Relaxed structures: Ga4Al2PAs5

In Ga4Al2PAs5, one P atom in 4 was replaced by N, Ge or Sb. All runs used one cell of 48 atoms, in which the atoms and the lattice relaxed.

N substituting for P in Ga4Al2PAs5 (R3), 1 in 4, relaxed in r2SCAN:
{"group": "R3", "cell": {"a": 13.658, "c": 19.495}, "sites": [["Al", "3a", 0, 0, 0.1649], ["Al", "3a", 0, 0, 0.8365], ["Al", "9b", 0.0001, 0.4998, 0.8352], ["Al", "9b", 0.1674, 0.8319, 0.4965], ["As", "3a", 0, 0, 0.2908], ["As", "3a", 0, 0, 0.961], ["As", "9b", 0.0005, 0.669, 0.1239], ["As", "9b", 0.0013, 0.1632, 0.7875], ["As", "9b", 0.0067, 0.5035, 0.2889], ["As", "9b", 0.1635, 0.0006, 0.462], ["As", "9b", 0.1651, 0.4979, 0.7917], ["As", "9b", 0.1692, 0.8297, 0.2936], ["Ga", "3a", 0, 0, 0.5184], ["Ga", "9b", 0.0006, 0.1728, 0.9997], ["Ga", "9b", 0.0012, 0.1422, 0.6602], ["Ga", "9b", 0.0021, 0.5007, 0.5015], ["Ga", "9b", 0.0022, 0.6628, 0.6651], ["Ga", "9b", 0.1658, 0.4968, 0.0018], ["N", "3a", 0, 0, 0.6246], ["P", "9b", 0.165, 0.3335, 0.9577]]}

N substituting for P in Ga4Al2PAs5 (R3), 1 in 4, relaxed in PBEsol:
{"group": "R3", "cell": {"a": 13.638, "c": 19.457}, "sites": [["Al", "3a", 0, 0, 0.1645], ["Al", "3a", 0, 0, 0.8371], ["Al", "9b", 0.0002, 0.4998, 0.8357], ["Al", "9b", 0.1677, 0.8318, 0.4958], ["As", "3a", 0, 0, 0.2906], ["As", "3a", 0, 0, 0.9617], ["As", "9b", 0.0004, 0.6693, 0.1239], ["As", "9b", 0.0019, 0.1633, 0.7871], ["As", "9b", 0.0069, 0.5035, 0.2885], ["As", "9b", 0.1631, 0.0008, 0.4621], ["As", "9b", 0.1649, 0.4974, 0.7916], ["As", "9b", 0.1695, 0.8297, 0.2943], ["Ga", "3a", 0, 0, 0.5188], ["Ga", "9b", 0.0004, 0.1732, 0.9997], ["Ga", "9b", 0.0015, 0.1419, 0.6599], ["Ga", "9b", 0.0023, 0.5009, 0.5017], ["Ga", "9b", 0.0026, 0.6628, 0.6649], ["Ga", "9b", 0.166, 0.4968, 0.0019], ["N", "3a", 0, 0, 0.6245], ["P", "9b", 0.1649, 0.3335, 0.9577]]}

Ge substituting for P in Ga4Al2PAs5 (R3), 1 in 4, relaxed in r2SCAN:
{"group": "R3", "cell": {"a": 13.782, "c": 19.685}, "sites": [["Al", "3a", 0, 0, 0.1652], ["Al", "3a", 0, 0, 0.8334], ["Al", "9b", 0.001, 0.5, 0.1659], ["Al", "9b", 0.1668, 0.334, 0.1672], ["As", "3a", 0, 0, 0.2902], ["As", "3a", 0, 0, 0.9584], ["As", "9b", 0.0001, 0.1677, 0.1246], ["As", "9b", 0.0007, 0.6668, 0.7915], ["As", "9b", 0.001, 0.1681, 0.7922], ["As", "9b", 0.0013, 0.4999, 0.9588], ["As", "9b", 0.1667, 0.0011, 0.4564], ["As", "9b", 0.1668, 0.3348, 0.6244], ["Ga", "3a", 0, 0, 0.5013], ["Ga", "9b", 0.0006, 0.6638, 0.6661], ["Ga", "9b", 0.0008, 0.1648, 0.6671], ["Ga", "9b", 0.0043, 0.1707, 0.9993], ["Ga", "9b", 0.1666, 0.8331, 0.8362], ["Ga", "9b", 0.1679, 0.4962, 0.9986], ["Ge", "3a", 0, 0, 0.6243], ["P", "9b", 0.0001, 0.5007, 0.6247]]}

Ge substituting for P in Ga4Al2PAs5 (R3), 1 in 4, relaxed in PBEsol:
{"group": "R3", "cell": {"a": 13.762, "c": 19.649}, "sites": [["Al", "3a", 0, 0, 0.1648], ["Al", "3a", 0, 0, 0.8335], ["Al", "9b", 0.0012, 0.5002, 0.1658], ["Al", "9b", 0.1668, 0.3341, 0.1674], ["As", "3a", 0, 0, 0.2901], ["As", "3a", 0, 0, 0.9587], ["As", "9b", 0.001, 0.667, 0.7914], ["As", "9b", 0.0012, 0.1684, 0.7922], ["As", "9b", 0.0012, 0.4998, 0.9591], ["As", "9b", 0.1654, 0.4987, 0.7911], ["As", "9b", 0.1664, 0.0012, 0.4562], ["As", "9b", 0.1667, 0.3348, 0.6244], ["Ga", "3a", 0, 0, 0.5013], ["Ga", "9b", 0.0007, 0.6637, 0.666], ["Ga", "9b", 0.0009, 0.1649, 0.6672], ["Ga", "9b", 0.0045, 0.1709, 0.9992], ["Ga", "9b", 0.1666, 0.833, 0.8365], ["Ga", "9b", 0.1681, 0.4961, 0.9984], ["Ge", "3a", 0, 0, 0.6243], ["P", "9b", 0.0001, 0.5008, 0.6247]]}

Sb substituting for P in Ga4Al2PAs5 (R3), 1 in 4, relaxed in r2SCAN:
{"group": "R3", "cell": {"a": 13.826, "c": 19.74}, "sites": [["Al", "3a", 0, 0, 0.1651], ["Al", "3a", 0, 0, 0.8328], ["Al", "9b", 0.0013, 0.5004, 0.1664], ["Al", "9b", 0.1667, 0.8332, 0.1669], ["As", "3a", 0, 0, 0.2899], ["As", "3a", 0, 0, 0.9578], ["As", "9b", 0.0003, 0.1675, 0.1245], ["As", "9b", 0.0005, 0.6669, 0.7919], ["As", "9b", 0.001, 0.1689, 0.7937], ["As", "9b", 0.0037, 0.5015, 0.9582], ["As", "9b", 0.166, 0.4981, 0.1221], ["As", "9b", 0.1686, 0.3374, 0.6247], ["Ga", "3a", 0, 0, 0.4925], ["Ga", "9b", 0.0002, 0.6634, 0.6668], ["Ga", "9b", 0.0008, 0.1762, 0.6697], ["Ga", "9b", 0.0054, 0.1701, 0.9992], ["Ga", "9b", 0.1669, 0.8324, 0.8366], ["Ga", "9b", 0.1689, 0.4962, 0.9978], ["P", "9b", 0.0002, 0.5013, 0.6248], ["Sb", "3a", 0, 0, 0.6243]]}

Sb substituting for P in Ga4Al2PAs5 (R3), 1 in 4, relaxed in PBEsol:
{"group": "R3", "cell": {"a": 13.807, "c": 19.701}, "sites": [["Al", "3a", 0, 0, 0.1648], ["Al", "3a", 0, 0, 0.8328], ["Al", "9b", 0.0015, 0.5005, 0.1662], ["Al", "9b", 0.1667, 0.8331, 0.167], ["As", "3a", 0, 0, 0.2899], ["As", "3a", 0, 0, 0.958], ["As", "9b", 0.0001, 0.1677, 0.1244], ["As", "9b", 0.0008, 0.6671, 0.7919], ["As", "9b", 0.0013, 0.1692, 0.7938], ["As", "9b", 0.0037, 0.5016, 0.9585], ["As", "9b", 0.1662, 0.4982, 0.1219], ["As", "9b", 0.1687, 0.8312, 0.6247], ["Ga", "3a", 0, 0, 0.4925], ["Ga", "9b", 0.0003, 0.6633, 0.6668], ["Ga", "9b", 0.0009, 0.1763, 0.6698], ["Ga", "9b", 0.0056, 0.1704, 0.9991], ["Ga", "9b", 0.1669, 0.8323, 0.8369], ["Ga", "9b", 0.1691, 0.4961, 0.9975], ["P", "9b", 0.0002, 0.5014, 0.6248], ["Sb", "3a", 0, 0, 0.6244]]}
